Relaxed structures: Na9Sn4

In Na9Sn4, every Sn atom was replaced by Si, Ga or Pb. Each began in the structure of Na9Sn4, and the atoms and the lattice relaxed within its symmetry.

Na9Sn4 (Cmcm), relaxed in r2SCAN+rVV10:
{"group": "Cmcm", "cell": {"a": 5.361, "b": 9.293, "c": 28.701}, "sites": [["Na", "4c", 0, 0.1653, 0.25], ["Na", "8f", 0, 0.1656, 0.133], ["Na", "8f", 0, 0.1665, 0.0176], ["Na", "8f", 0, 0.1673, 0.5927], ["Na", "8f", 0, 0.4988, 0.1794], ["Sn", "8f", 0, 0.168, 0.7012], ["Sn", "8f", 0, 0.4997, 0.0515]]}

Na9Si4 (started in Cmcm), relaxed in PBEsol:
{"group": "P6_3/mmc", "cell": {"a": 5.102, "c": 27.101}, "sites": [["Na", "2d", "1/3", "2/3", 0.75], ["Na", "4e", 0, 0, 0.1835], ["Na", "4f", "1/3", "2/3", 0.095], ["Na", "4f", "1/3", "2/3", 0.518], ["Na", "4f", "1/3", "2/3", 0.635], ["Si", "4e", 0, 0, 0.0443], ["Si", "4f", "1/3", "2/3", 0.2069]]}

Na9Ga4 (Cmcm), relaxed in PBEsol:
{"group": "Cmcm", "cell": {"a": 5.33, "b": 9.236, "c": 27.274}, "sites": [["Ga", "8f", 0, 0.168, 0.7056], ["Ga", "8f", 0, 0.4997, 0.046], ["Na", "4c", 0, 0.1654, 0.25], ["Na", "8f", 0, 0.1655, 0.1352], ["Na", "8f", 0, 0.1665, 0.0186], ["Na", "8f", 0, 0.1675, 0.5949], ["Na", "8f", 0, 0.4988, 0.1838]]}

Na9Pb4 (Cmcm), relaxed in PBEsol:
{"group": "Cmcm", "cell": {"a": 5.441, "b": 9.433, "c": 29.453}, "sites": [["Na", "4c", 0, 0.1654, 0.25], ["Na", "8f", 0, 0.1658, 0.1338], ["Na", "8f", 0, 0.1665, 0.0188], ["Na", "8f", 0, 0.1672, 0.5917], ["Na", "8f", 0, 0.4989, 0.1809], ["Pb", "8f", 0, 0.1679, 0.6999], ["Pb", "8f", 0, 0.4997, 0.053]]}

Na9Pb4 (Cmcm), relaxed in r2SCAN+rVV10:
{"group": "Cmcm", "cell": {"a": 5.416, "b": 9.386, "c": 29.291}, "sites": [["Na", "4c", 0, 0.1658, 0.25], ["Na", "8f", 0, 0.166, 0.1332], ["Na", "8f", 0, 0.1666, 0.0182], ["Na", "8f", 0, 0.167, 0.592], ["Na", "8f", 0, 0.4993, 0.1806], ["Pb", "8f", 0, 0.1675, 0.6997], ["Pb", "8f", 0, 0.4998, 0.0534]]}

Na9Ga4 (Cmcm), held on the lattice of Na9Sn4, relaxed in r2SCAN:
{"group": "Cmcm", "cell": {"a": 5.388, "b": 9.343, "c": 28.878}, "sites": [["Ga", "8f", 0, 0.168, 0.7079], ["Ga", "8f", 0, 0.4997, 0.0429], ["Na", "4c", 0, 0.1653, 0.25], ["Na", "8f", 0, 0.1655, 0.1372], ["Na", "8f", 0, 0.1665, 0.0186], ["Na", "8f", 0, 0.1675, 0.5956], ["Na", "8f", 0, 0.4987, 0.188]]}

Na9Ga4 (Cmcm), held on the lattice of Na9Sn4, relaxed in PBEsol:
{"group": "Cmcm", "cell": {"a": 5.367, "b": 9.31, "c": 28.902}, "sites": [["Ga", "8f", 0, 0.1682, 0.7073], ["Ga", "8f", 0, 0.4997, 0.0436], ["Na", "4c", 0, 0.1652, 0.25], ["Na", "8f", 0, 0.1655, 0.1371], ["Na", "8f", 0, 0.1665, 0.0192], ["Na", "8f", 0, 0.1674, 0.5952], ["Na", "8f", 0, 0.4986, 0.1871]]}
